Relaxed structures: Mg3ZnO4

In Mg3ZnO4, every Mg atom was replaced by Ca or Cd. Each began in the structure of Mg3ZnO4, and the atoms and the lattice relaxed within its symmetry.

Mg3ZnO4 (P-6m2), relaxed in LDA (SIESTA):
{"group": "P-6m2", "cell": {"a": 3.454, "c": 8.388}, "sites": [["Mg", "1f", "2/3", "1/3", 0.5], ["Mg", "2h", "1/3", "2/3", 0.2488], ["O", "1c", "1/3", "2/3", 0], ["O", "1d", "1/3", "2/3", 0.5], ["O", "2i", "2/3", "1/3", 0.252], ["Zn", "1e", "2/3", "1/3", 0]]}

Ca3ZnO4 (P-6m2), unstable to distortion according to a learned potential, relaxed in PBE (VASP):
{"group": "P-6m2", "cell": {"a": 3.939, "c": 9.321}, "sites": [["Ca", "1f", "2/3", "1/3", 0.5], ["Ca", "2h", "1/3", "2/3", 0.2379], ["O", "1c", "1/3", "2/3", 0], ["O", "1d", "1/3", "2/3", 0.5], ["O", "2i", "2/3", "1/3", 0.2354], ["Zn", "1e", "2/3", "1/3", 0]]}

Ca3ZnO4 (P-6m2), unstable to distortion according to a learned potential, relaxed in LDA (SIESTA):
{"group": "P-6m2", "cell": {"a": 3.833, "c": 9.076}, "sites": [["Ca", "1f", "2/3", "1/3", 0.5], ["Ca", "2h", "1/3", "2/3", 0.2388], ["O", "1c", "1/3", "2/3", 0], ["O", "1d", "1/3", "2/3", 0.5], ["O", "2i", "2/3", "1/3", 0.2352], ["Zn", "1e", "2/3", "1/3", 0]]}

Cd3ZnO4 (P-6m2), relaxed in r2SCAN (VASP):
{"group": "P-6m2", "cell": {"a": 3.814, "c": 9.279}, "sites": [["Cd", "1f", "2/3", "1/3", 0.5], ["Cd", "2h", "1/3", "2/3", 0.2428], ["O", "1c", "1/3", "2/3", 0], ["O", "1d", "1/3", "2/3", 0.5], ["O", "2i", "2/3", "1/3", 0.2321], ["Zn", "1e", "2/3", "1/3", 0]]}

Cd3ZnO4 (P-6m2), relaxed in PBE (VASP):
{"group": "P-6m2", "cell": {"a": 3.848, "c": 9.455}, "sites": [["Cd", "1f", "2/3", "1/3", 0.5], ["Cd", "2h", "1/3", "2/3", 0.242], ["O", "1c", "1/3", "2/3", 0], ["O", "1d", "1/3", "2/3", 0.5], ["O", "2i", "2/3", "1/3", 0.2318], ["Zn", "1e", "2/3", "1/3", 0]]}

Cd3ZnO4 (P-6m2), relaxed in LDA (SIESTA):
{"group": "P-6m2", "cell": {"a": 3.742, "c": 9.165}, "sites": [["Cd", "1f", "2/3", "1/3", 0.5], ["Cd", "2h", "1/3", "2/3", 0.243], ["O", "1c", "1/3", "2/3", 0], ["O", "1d", "1/3", "2/3", 0.5], ["O", "2i", "2/3", "1/3", 0.2324], ["Zn", "1e", "2/3", "1/3", 0]]}
